Relaxed structures: Ti3O5

In Ti3O5, one Ti atom in 12 (site 2 of 2) was replaced by Ca, Cu or Ru. All runs used one cell of 32 atoms, in which the atoms and the lattice relaxed.

Ca substituting for Ti (site 2 of 2) in Ti3O5 (C2/c), 1 in 12, relaxed in r2SCAN:
32
Lattice="5.1455 -2.5819 0.0482 2.4347 2.5139 6.6844 -2.6231 -5.0552 6.641" pbc="T T T"
O 1.488 -0.808 1.066
O 4.385 -1.686 1.705
O 2.236 -3.325 2.329
O -0.362 -1.715 2.944
Ti 3.814 -2.558 3.384
O 2.835 -0.863 3.73
O 0.282 -4.251 4.359
O 5.374 -1.755 4.404
Ti -0.595 -2.541 4.765
Ti 4.528 -0.055 4.853
O 3.147 -3.534 5.014
Ti 1.787 -5.057 5.221
Ti 1.735 0.009 5.197
O 0.91 -1.729 5.618
O 3.456 -6.001 6.174
O 3.363 -0.787 6.297
Ti 2.427 -2.574 6.673
O 1.484 -4.311 7.042
O 1.464 0.776 7.051
O 4.025 -3.076 7.631
Ti 3.137 -0.087 8.16
Ca 3.43 -5.109 8.269
O 1.742 -1.575 8.339
Ti 0.417 -5.233 8.471
Ti 5.486 -2.514 8.576
O -0.094 -3.567 9.091
O 2.188 -4.229 9.862
Ti 1.197 -2.569 10.006
O 5.276 -3.423 10.34
O 0.495 -3.485 11.717
O 3.39 -4.305 12.37
Ti 4.91 -5.111 13.321

Ca substituting for Ti (site 2 of 2) in Ti3O5 (C2/c), 1 in 12, relaxed in PBEsol:
32
Lattice="5.1257 -2.5621 0.0507 2.4322 2.5013 6.6645 -2.616 -5.0291 6.6192" pbc="T T T"
O 1.492 -0.802 1.058
O 4.384 -1.676 1.699
O 2.23 -3.289 2.326
O -0.353 -1.701 2.924
Ti 3.799 -2.548 3.375
O 2.823 -0.858 3.728
O 0.281 -4.237 4.344
O 5.35 -1.744 4.397
Ti -0.598 -2.528 4.742
Ti 4.515 -0.046 4.836
O 3.128 -3.511 5.005
Ti 1.78 -5.031 5.213
Ti 1.727 0.004 5.189
O 0.898 -1.718 5.601
O 3.45 -5.973 6.155
O 3.35 -0.782 6.277
Ti 2.418 -2.554 6.655
O 1.483 -4.28 7.024
O 1.463 0.776 7.028
O 4.009 -3.038 7.613
Ti 3.132 -0.082 8.128
Ca 3.422 -5.07 8.231
O 1.731 -1.56 8.308
Ti 0.424 -5.205 8.46
Ti 5.476 -2.495 8.56
O -0.102 -3.545 9.068
O 2.173 -4.215 9.814
Ti 1.191 -2.55 9.976
O 5.263 -3.391 10.323
O 0.491 -3.475 11.675
O 3.379 -4.284 12.328
Ti 4.902 -5.076 13.292

Cu substituting for Ti (site 2 of 2) in Ti3O5 (C2/c), 1 in 12, relaxed in r2SCAN:
32
Lattice="5.0503 -2.5326 0.0554 2.4182 2.5019 6.6424 -2.6168 -5.0648 6.6159" pbc="T T T"
O 1.518 -0.811 1.067
O 4.274 -1.696 1.706
O -0.356 -1.73 2.949
Ti 3.723 -2.535 3.365
O 2.777 -0.84 3.707
O 5.259 -1.763 4.396
Ti -0.598 -2.553 4.798
Ti 4.465 -0.011 4.761
O 3.053 -3.525 5.001
Ti 1.681 -5.074 5.207
Ti 1.708 0.015 5.201
O 0.892 -1.705 5.599
O 3.372 -5.903 6.264
O 3.357 -0.801 6.267
Ti 2.468 -7.516 6.724
Ti 2.416 -2.574 6.664
O 1.327 -4.232 6.936
O 1.467 0.784 7.02
O 3.944 -3.152 7.615
Ti 3.139 -0.062 8.107
Cu 3.474 -4.952 8.221
O 1.728 -1.577 8.292
Ti 0.461 -5.105 8.436
Ti 5.403 -2.574 8.548
O -0.283 -3.496 9.026
O 4.593 -0.848 8.993
O 2.081 -4.285 9.637
Ti 1.087 -2.604 9.924
O 5.197 -3.37 10.36
O 2.619 -1.756 10.974
O 0.47 -3.508 11.652
O 3.339 -4.316 12.26

Cu substituting for Ti (site 2 of 2) in Ti3O5 (C2/c), 1 in 12, relaxed in PBEsol:
32
Lattice="5.0317 -2.5133 0.0555 2.4116 2.4868 6.62 -2.6145 -5.0413 6.5981" pbc="T T T"
O 1.519 -0.81 1.062
O 4.258 -1.7 1.703
O -0.356 -1.725 2.939
Ti 3.701 -2.521 3.36
O 2.768 -0.828 3.702
O 5.236 -1.755 4.381
Ti 4.449 -0.001 4.734
Ti -0.602 -2.538 4.782
O 3.03 -3.513 4.987
Ti 1.661 -5.046 5.199
Ti 1.702 0.025 5.197
O 0.88 -1.691 5.579
O 3.343 -0.797 6.243
O 3.352 -5.857 6.258
Ti 2.399 -2.561 6.636
Ti 2.459 -7.478 6.71
O 1.307 -4.199 6.918
O 1.462 0.782 7.006
O 3.93 -3.118 7.584
Ti 3.124 -0.063 8.073
Cu 3.482 -4.906 8.173
O 1.721 -1.574 8.267
Ti 0.467 -5.089 8.419
Ti 5.388 -2.562 8.536
O -0.301 -3.482 9.003
O 4.572 -0.84 8.972
O 2.078 -4.271 9.585
Ti 1.074 -2.596 9.887
O 5.176 -3.353 10.341
O 2.604 -1.753 10.939
O 0.469 -3.494 11.615
O 3.324 -4.303 12.226

Cu substituting for Ti (site 2 of 2) in Ti3O5 (C2/c), 1 in 12, relaxed in HSE06:
32
Lattice="5.0114 -2.5683 0.0479 2.3699 2.4977 6.6466 -2.5721 -5.0672 6.627" pbc="T T T"
O 1.492 -0.823 1.081
O 4.211 -1.693 1.699
O -0.338 -1.731 2.941
Ti 3.744 -2.514 3.376
O 2.699 -0.926 3.67
O 5.258 -1.821 4.368
Ti 4.344 -0.142 4.747
Ti -0.671 -2.581 4.799
O 3.042 -3.48 4.998
Ti 1.799 -5.164 5.223
Ti 1.771 -0.025 5.153
O 0.897 -1.723 5.632
O 3.378 -6.003 6.278
O 3.307 -0.821 6.301
Ti 2.311 -2.569 6.647
Ti 2.389 -7.514 6.706
O 1.331 -4.253 6.938
O 1.445 0.762 7.033
O 3.9 -3.129 7.582
Ti 3.104 -0.046 8.147
Cu 3.526 -4.897 8.325
O 1.692 -1.599 8.299
Ti 0.449 -5.069 8.415
Ti 5.333 -2.589 8.495
O 4.532 -0.91 8.965
O -0.254 -3.542 9.051
O 2.02 -4.287 9.685
Ti 1.154 -2.61 10.004
O 5.158 -3.432 10.312
O 2.579 -1.798 10.969
O 0.452 -3.463 11.683
O 3.302 -4.378 12.284

Ru substituting for Ti (site 2 of 2) in Ti3O5 (C2/c), 1 in 12, spin-polarized, relaxed in r2SCAN:
32
Lattice="5.0581 -2.4663 0.0017 2.4077 2.5502 6.6976 -2.7337 -5.0159 6.6618" pbc="T T T"
O 1.547 -0.792 1.105
O 4.334 -1.57 1.69
O 2.216 -3.282 2.312
O -0.371 -1.715 2.946
Ti 3.718 -2.482 3.393
O 2.766 -0.74 3.725
O 5.217 -1.677 4.399
Ti -0.586 -2.437 4.802
Ti 4.476 0.105 4.839
O 3.023 -3.456 5.017
Ti 1.604 -4.983 5.146
Ti 1.666 0.059 5.256
O 0.906 -1.699 5.631
O 3.387 -5.785 6.18
O 3.359 -0.775 6.312
Ti 2.369 -7.374 6.751
Ti 2.407 -2.557 6.76
O 1.233 -4.198 6.981
O 1.449 0.85 7.07
O 3.949 -3.22 7.7
Ru 2.874 -4.953 8.016
Ti 3.134 0.011 8.124
O 1.702 -1.516 8.356
Ti 5.4 -2.46 8.541
Ti 0.242 -4.924 8.568
O -0.504 -3.26 8.997
O 1.97 -4.141 9.697
Ti 0.958 -2.479 10.033
O 5.12 -3.192 10.364
O 2.521 -1.657 11.016
O 0.333 -3.44 11.731
O 3.253 -4.186 12.302

Ru substituting for Ti (site 2 of 2) in Ti3O5 (C2/c), 1 in 12, spin-polarized, relaxed in PBEsol (doubtful):
32
Lattice="5.0117 -2.4558 -0.0293 2.3262 2.5016 6.6671 -2.738 -4.9712 6.6856" pbc="T T T"
O 1.515 -0.831 1.039
O 4.296 -1.609 1.689
O 2.156 -3.253 2.336
O -0.37 -1.692 2.951
Ti 3.65 -2.465 3.375
O 2.683 -0.742 3.726
O 5.163 -1.648 4.358
Ti -0.615 -2.425 4.782
Ti 4.37 0.106 4.784
O 2.981 -3.419 5.008
Ti 1.582 -4.904 5.141
Ti 1.637 0.064 5.255
O 0.844 -1.662 5.649
O -1.636 -3.321 6.191
O 3.288 -0.787 6.282
Ti 2.339 -7.294 6.749
Ti 2.342 -2.572 6.741
O 1.142 -4.177 6.97
O 1.374 0.833 7.054
O 3.857 -3.252 7.69
Ru 2.792 -4.96 7.974
Ti 2.995 -0.057 8.092
O 1.619 -1.556 8.325
Ti 5.314 -2.463 8.532
Ti 0.207 -4.936 8.572
O -0.582 -3.258 8.985
O 1.918 -4.162 9.653
Ti 0.868 -2.506 9.989
O 4.995 -3.199 10.341
O 2.459 -1.661 10.944
O 0.234 -3.385 11.705
O 3.144 -4.126 12.318
